Monoclinic Fe3Mn2Pt4Ag3 from first principles

This crystal was built from Fe3Co2Pt4Ni3 (P2/m; itself made from FePt2Ni by substitution) by replacing Co by Mn, then replacing Ni by Ag.

Method
Structure relaxed by PBEsol in a DFT program. Also run on that structure: the hybrid HSE06 and r2SCAN.

Computing times, on virtual CPUs of a shared AMD EPYC server
Method | k-points | One run
PBEsol | 6×9×4 | 82 s on 2 CPUs
r2SCAN | 6×9×4 | 93 s on 2 CPUs
HSE06 | 6×9×4 | 2.4 min on 16 CPUs
PBEsol+DMFT (w2dynamics) | 10×6×4 | not given
One run is the wall time to compute the 12-atom cell from scratch, at fixed geometry with those k-points, plus any analysis of its bands, orbitals and charges, which differs between methods. DMFT's k-points and times are for primitive cells, which can have fewer atoms, and one run covers its bands and all the iterations of its loop.

The formation energy's elemental references include antiferromagnetic fcc Mn. HSE06 tends to make a metal's bands too wide and its moments too large, so a GGA is often nearer to measurement. The density of states is a broadened average over interpolated bands, and can be 20% or more from the value at the Fermi level itself. Bulk Fe3Mn2Pt4Ag3 was computed with one antiparallel order, which can lower its symmetry. At its relaxed geometry under PBEsol, the parallel order ends within 15 meV per magnetic atom, so the true order is left open.

Structure
data_Fe3Mn2Pt4Ag3
_symmetry_space_group_name_H-M 'P2/m'
_symmetry_Int_Tables_number 10
_cell_length_a 5.425
_cell_length_b 3.893
_cell_length_c 8.581
_cell_angle_alpha 90
_cell_angle_beta 108.13
_cell_angle_gamma 90
loop_
_atom_site_label
_atom_site_fract_x
_atom_site_fract_y
_atom_site_fract_z
Fe1 0 0 0
Fe2 0.3114 0 0.6585
Mn1 0.334 0.5 0.1626
Ag1 0.835 0.5 0.1645
Ag2 0.5 0.5 0.5
Pt1 0.1841 0 0.3198
Pt2 0 0.5 0.5
Pt3 0.5 0 0

Properties
Method | Formation energy (eV/atom) | Spin moment per atom (μB) | Volume per atom (Å³) | Density of states within 0.4 eV of E_F (states/eV per atom)
PBEsol | 0.086 | 0.94 | 14.35 | 0.98
HSE06 | n/a | 1.07 | n/a | 0.26
r2SCAN | n/a | 1.03 | n/a | 0.60

It has no band gap in PBEsol. It has none in HSE06 either. The machine-learned potential SevenNet-l3i5 has no result, as it relaxes the parent to another structure. Dynamical mean-field theory (PBEsol+DMFT in w2dynamics; U = 6.6 eV and J = 0.82 eV on Fe d; U = 6 eV and J = 0.76 eV on Mn d) describes the paramagnet at 600 K. Such results depend on U and J. The paramagnet is a metal whose carriers scatter off the localised d electrons of Mn, so no mass enhancement is given. It has unscreened d moments of up to 3.8 μB.

Stability
In PBEsol it is unstable against its elements.